Relaxed structures: Ge4STe3

A uniaxial stress strained Ge4STe3 along [001]. Positive strain is tensile. Indices refer to the conventional cell of the ordered crystal (Pm). The atoms and the rest of the lattice relaxed, so that the only stress is the imposed one.

Ge4STe3 (Pm), -1% uniaxial strain along [001], relaxed in rev-vdW-DF2 (VASP):
{"group": "Pm", "cell": {"a": 4.311, "b": 4.114, "c": 11.793, "beta": 93.07}, "sites": [["Ge", "1a", 0.7796, 0, 0.1198], ["Ge", "1a", 0.8288, 0, 0.6247], ["Ge", "1b", 0.246, 0.5, 0.8511], ["Ge", "1b", 0.2853, 0.5, 0.372], ["S", "1b", 0.1915, 0.5, 0.6384], ["Te", "1a", 0.7017, 0, 0.8787], ["Te", "1a", 0.7398, 0, 0.3833], ["Te", "1b", 0.2274, 0.5, 0.1319]]}

Ge4STe3 (Pm), +1% uniaxial strain along [001], relaxed in rev-vdW-DF2 (VASP):
{"group": "Pm", "cell": {"a": 4.308, "b": 4.117, "c": 12.032, "beta": 94.4}, "sites": [["Ge", "1a", 0.7779, 0, 0.1162], ["Ge", "1a", 0.8195, 0, 0.6236], ["Ge", "1b", 0.2404, 0.5, 0.8504], ["Ge", "1b", 0.2944, 0.5, 0.3679], ["S", "1b", 0.1826, 0.5, 0.6429], ["Te", "1a", 0.7005, 0, 0.8798], ["Te", "1a", 0.7545, 0, 0.3857], ["Te", "1b", 0.2301, 0.5, 0.1335]]}

Ge4STe3 (Pm), +2% uniaxial strain along [001], relaxed in rev-vdW-DF2 (VASP):
{"group": "Pm", "cell": {"a": 4.305, "b": 4.117, "c": 12.15, "beta": 95.03}, "sites": [["Ge", "1a", 0.7773, 0, 0.1143], ["Ge", "1a", 0.8149, 0, 0.623], ["Ge", "1b", 0.2374, 0.5, 0.8502], ["Ge", "1b", 0.299, 0.5, 0.3661], ["S", "1b", 0.1781, 0.5, 0.6452], ["Te", "1a", 0.6996, 0, 0.8801], ["Te", "1a", 0.7618, 0, 0.387], ["Te", "1b", 0.232, 0.5, 0.1341]]}

Ge4STe3 (Pm), +2% uniaxial strain along [001], other dimensions held, relaxed in rev-vdW-DF2 (VASP):
{"group": "Pm", "cell": {"a": 4.31, "b": 4.115, "c": 12.151, "beta": 93.83}, "sites": [["Ge", "1a", 0.7775, 0, 0.1149], ["Ge", "1a", 0.82, 0, 0.624], ["Ge", "1b", 0.2393, 0.5, 0.8494], ["Ge", "1b", 0.2918, 0.5, 0.3664], ["S", "1b", 0.184, 0.5, 0.644], ["Te", "1a", 0.7025, 0, 0.8802], ["Te", "1a", 0.7535, 0, 0.3871], ["Te", "1b", 0.2315, 0.5, 0.134]]}
